Relaxed structures: Pd4GeSi3

Biaxial strain was applied to Pd4GeSi3 in the (001) plane. Positive strain is tensile. Indices refer to the conventional cell of the ordered crystal (Pm). The atoms and the rest of the lattice relaxed, so that the only stress is the imposed one.

Pd4GeSi3 (Pm), +1.2% biaxial strain in the (001) plane, relaxed in PBEsol (Quantum ESPRESSO):
{"group": "Pm", "cell": {"a": 5.711, "b": 3.479, "c": 6.062, "beta": 90.1}, "sites": [["Ge", "1b", 0.8196, 0.5, 0.4221], ["Pd", "1a", 0.0109, 0, 0.1833], ["Pd", "1a", 0.4961, 0, 0.3066], ["Pd", "1b", 0.4918, 0.5, 0.6969], ["Pd", "1b", 0.9984, 0.5, 0.8117], ["Si", "1a", 0.1813, 0, 0.5782], ["Si", "1a", 0.6816, 0, 0.9258], ["Si", "1b", 0.3202, 0.5, 0.0754]]}

Pd4GeSi3 (Pm), +2.4% biaxial strain in the (001) plane, relaxed in PBEsol (Quantum ESPRESSO):
{"group": "Pm", "cell": {"a": 5.779, "b": 3.52, "c": 5.991, "beta": 90.16}, "sites": [["Ge", "1b", 0.8179, 0.5, 0.4192], ["Pd", "1a", 0.0109, 0, 0.1838], ["Pd", "1a", 0.495, 0, 0.3065], ["Pd", "1b", 0.4926, 0.5, 0.6976], ["Pd", "1b", 0.9998, 0.5, 0.811], ["Si", "1a", 0.1818, 0, 0.5804], ["Si", "1a", 0.6829, 0, 0.9237], ["Si", "1b", 0.3191, 0.5, 0.0778]]}

Pd4GeSi3 (Pm), +3.6% biaxial strain in the (001) plane, relaxed in PBEsol (Quantum ESPRESSO):
{"group": "Pm", "cell": {"a": 5.846, "b": 3.561, "c": 5.919, "beta": 90.21}, "sites": [["Ge", "1b", 0.816, 0.5, 0.4162], ["Pd", "1a", 0.011, 0, 0.1842], ["Pd", "1a", 0.4939, 0, 0.3065], ["Pd", "1b", 0.0013, 0.5, 0.8102], ["Pd", "1b", 0.4933, 0.5, 0.6985], ["Si", "1a", 0.1824, 0, 0.5826], ["Si", "1a", 0.6842, 0, 0.9216], ["Si", "1b", 0.318, 0.5, 0.0802]]}

Pd4GeSi3 (Pm), +3.6% biaxial strain in the (001) plane, other dimensions held, relaxed in PBEsol (Quantum ESPRESSO):
{"group": "Pm", "cell": {"a": 5.846, "b": 3.561, "c": 6.136, "beta": 90.05}, "sites": [["Ge", "1b", 0.816, 0.5, 0.4205], ["Pd", "1a", 0.0075, 0, 0.1843], ["Pd", "1a", 0.491, 0, 0.3039], ["Pd", "1b", 0.0036, 0.5, 0.8092], ["Pd", "1b", 0.4959, 0.5, 0.7007], ["Si", "1a", 0.1846, 0, 0.5797], ["Si", "1a", 0.6853, 0, 0.9247], ["Si", "1b", 0.3161, 0.5, 0.0769]]}
